Relaxed structures: Sc2AgGa2

Films of Sc2AgGa2 with (010) faces were cut to different thicknesses. Each has the bulk's composition, and bare surfaces. Indices refer to the conventional cell of the ordered crystal (C2/m). The in-plane lattice was held at the bulk's, and all atoms relaxed.

Sc2AgGa2 (C2/m), relaxed in PBEsol:
{"group": "C2/m", "cell": {"a": 10.266, "b": 4.227, "c": 9.608, "beta": 116.29}, "sites": [["Ag", "4i", 0.2197, 0.5, 0.3526], ["Ga", "4i", 0.0358, 0.5, 0.8856], ["Ga", "4i", 0.1321, 0.5, 0.5816], ["Sc", "4i", 0.0062, 0, 0.3278], ["Sc", "4i", 0.1736, 0, 0.0978]]}

The (010) surface of Sc2AgGa2 (C2/m), 4.2 Å film, relaxed in r2SCAN:
20
Lattice="9.7707 -0.0059 0 -4.6266 9.2471 0 0 0 15.1145" pbc="T T F"
Ag 2.334 2.169 6.285
Ag 2.81 7.072 6.285
Ga 5.001 1.398 6.35
Ga 0.143 7.843 6.35
Ga 8.53 0.281 6.528
Ga -3.385 8.96 6.528
Sc 7.314 2.828 6.819
Sc -2.17 6.413 6.819
Sc 4.216 4.41 6.853
Sc 0.928 4.831 6.853
Sc 3.241 0.208 8.262
Sc 0.144 1.79 8.296
Sc 5.001 7.451 8.296
Sc 1.903 9.033 8.262
Ga -1.072 4.336 8.586
Ga 6.216 4.905 8.586
Ag 5.123 2.449 8.83
Ga 2.456 3.219 8.764
Ga 2.688 6.022 8.764
Ag 0.021 6.792 8.83

The (010) surface of Sc2AgGa2 (C2/m), 4.2 Å film, relaxed in PBEsol:
20
Lattice="9.6065 -0.0009 0 -4.5442 9.2054 0 0 0 15.1145" pbc="T T F"
Ga 4.941 1.386 6.342
Ag 2.313 2.178 6.274
Ag 2.75 7.026 6.274
Ga 0.121 7.819 6.342
Ga 8.342 0.288 6.4
Ga -3.28 8.917 6.4
Sc 7.188 2.85 6.919
Sc 4.157 4.416 6.869
Sc 0.905 4.788 6.869
Sc -2.126 6.355 6.919
Sc 3.177 0.185 8.245
Sc 0.146 1.752 8.195
Sc 4.916 7.452 8.195
Sc 1.885 9.019 8.245
Ga -1.008 4.314 8.714
Ga 6.07 4.89 8.714
Ag 5.022 2.424 8.84
Ga 2.393 3.216 8.772
Ga 2.669 5.988 8.772
Ag 0.041 6.781 8.84

The (010) surface of Sc2AgGa2 (C2/m), 6.3 Å film, relaxed in r2SCAN:
30
Lattice="9.7707 -0.0059 0 -4.6266 9.2471 0 0 0 17.2289" pbc="T T F"
Ga 4.85 1.257 6.213
Ga 0.294 7.984 6.213
Ag 2.207 2.081 6.375
Ag 2.937 7.16 6.375
Ga 8.559 0.318 6.595
Ga -3.415 8.924 6.595
Sc 4.23 4.342 6.655
Sc 0.914 4.899 6.655
Sc 7.261 2.827 6.854
Sc -2.117 6.414 6.854
Sc 3.157 0.031 8.614
Sc 0.074 1.709 8.614
Ag 4.981 2.387 8.614
Ga 2.407 3.348 8.614
Ga -1.013 4.375 8.614
Ga 6.158 4.867 8.614
Ga 2.737 5.893 8.614
Ag 0.163 6.854 8.614
Sc 5.07 7.532 8.614
Sc 1.987 9.21 8.614
Sc 7.261 2.827 10.375
Sc -2.117 6.414 10.375
Ga 8.559 0.318 10.634
Sc 4.23 4.342 10.574
Sc 0.914 4.899 10.574
Ga -3.415 8.924 10.634
Ag 2.207 2.081 10.854
Ag 2.937 7.16 10.854
Ga 4.85 1.257 11.016
Ga 0.294 7.984 11.016

The (010) surface of Sc2AgGa2 (C2/m), 6.3 Å film, relaxed in PBEsol:
30
Lattice="9.6065 -0.0009 0 -4.5442 9.2054 0 0 0 17.2289" pbc="T T F"
Ga 4.761 1.275 6.236
Ga 0.301 7.93 6.236
Ag 2.165 2.087 6.395
Ag 2.897 7.118 6.395
Ga 8.384 0.31 6.607
Sc 4.153 4.342 6.625
Sc 0.909 4.862 6.625
Ga -3.321 8.895 6.607
Sc 7.139 2.834 6.878
Sc -2.077 6.371 6.878
Sc 3.136 0.021 8.614
Sc 0.074 1.691 8.614
Ag 4.879 2.407 8.614
Ga 2.353 3.351 8.614
Ga -0.964 4.354 8.614
Ga 6.026 4.85 8.614
Ga 2.71 5.853 8.614
Ag 0.183 6.798 8.614
Sc 4.988 7.513 8.614
Sc 1.927 9.184 8.614
Sc 7.139 2.834 10.351
Sc -2.077 6.371 10.351
Ga 8.384 0.31 10.622
Sc 4.153 4.342 10.604
Sc 0.909 4.862 10.604
Ga -3.321 8.895 10.622
Ag 2.165 2.087 10.834
Ag 2.897 7.118 10.834
Ga 4.761 1.275 10.993
Ga 0.301 7.93 10.993

The (010) surface of Sc2AgGa2 (C2/m), 8.5 Å film, relaxed in r2SCAN:
40
Lattice="9.7707 -0.0059 0 -4.6266 9.2471 0 0 0 19.3434" pbc="T T F"
Ga 4.798 1.309 6.253
Ag 2.161 2.025 6.327
Ag 2.983 7.216 6.327
Ga 0.346 7.932 6.253
Sc 4.22 4.265 6.545
Sc 0.924 4.976 6.545
Ga 8.591 0.347 6.748
Ga -3.447 8.894 6.748
Sc 7.194 2.802 6.905
Sc -2.05 6.44 6.905
Ga 2.345 3.39 8.474
Ga -0.975 4.351 8.527
Ga 6.119 4.891 8.527
Ga 2.799 5.851 8.474
Sc 3.203 0.06 8.619
Sc 1.941 9.181 8.619
Ag 4.954 2.481 8.686
Ag 0.191 6.76 8.686
Sc 0.095 1.705 8.788
Sc 5.049 7.537 8.788
Sc 7.363 2.913 10.555
Sc -2.219 6.328 10.555
Ag 2.504 2.136 10.657
Sc 4.255 4.558 10.725
Sc 0.89 4.683 10.725
Ag 2.64 7.105 10.657
Ga 8.432 0.267 10.817
Ga -3.288 8.974 10.817
Ga 5.113 1.227 10.87
Ga 0.032 8.014 10.87
Sc 0.263 1.816 12.439
Sc 4.881 7.425 12.439
Ga -1.134 4.27 12.595
Ga 6.278 4.971 12.595
Sc 3.237 0.353 12.799
Sc 1.907 8.888 12.799
Ag 5.296 2.592 13.016
Ag -0.152 6.649 13.016
Ga 2.659 3.309 13.091
Ga 2.485 5.932 13.091

The (010) surface of Sc2AgGa2 (C2/m), 8.5 Å film, relaxed in PBEsol:
40
Lattice="9.6065 -0.0009 0 -4.5442 9.2054 0 0 0 19.3434" pbc="T T F"
Ga 4.718 1.328 6.291
Ag 2.078 2.02 6.346
Ag 2.984 7.184 6.346
Ga 0.345 7.877 6.291
Sc 4.142 4.251 6.536
Sc 0.92 4.954 6.536
Ga 8.429 0.385 6.691
Ga -3.367 8.82 6.691
Sc 7.072 2.839 6.941
Sc -2.01 6.366 6.941
Ga 2.283 3.386 8.484
Ga 2.779 5.819 8.484
Sc 3.155 0.04 8.582
Ga -0.913 4.321 8.567
Ga 5.975 4.883 8.567
Sc 1.908 9.164 8.582
Ag 4.85 2.49 8.711
Ag 0.212 6.714 8.711
Sc 0.085 1.673 8.77
Sc 4.977 7.531 8.77
Ag 2.484 2.111 10.633
Sc 7.249 2.928 10.573
Sc -2.187 6.276 10.573
Ag 2.578 7.093 10.633
Ga 8.247 0.281 10.776
Sc 0.882 4.643 10.761
Sc 4.18 4.561 10.761
Ga -3.185 8.924 10.776
Ga 5.051 1.216 10.859
Ga 0.011 7.988 10.859
Sc 0.262 1.763 12.402
Sc 4.8 7.441 12.402
Ga -1.095 4.217 12.652
Ga 6.157 4.987 12.652
Sc 3.192 0.351 12.808
Sc 1.87 8.853 12.808
Ag 5.256 2.582 12.997
Ag -0.194 6.623 12.997
Ga 2.617 3.274 13.052
Ga 2.446 5.931 13.052
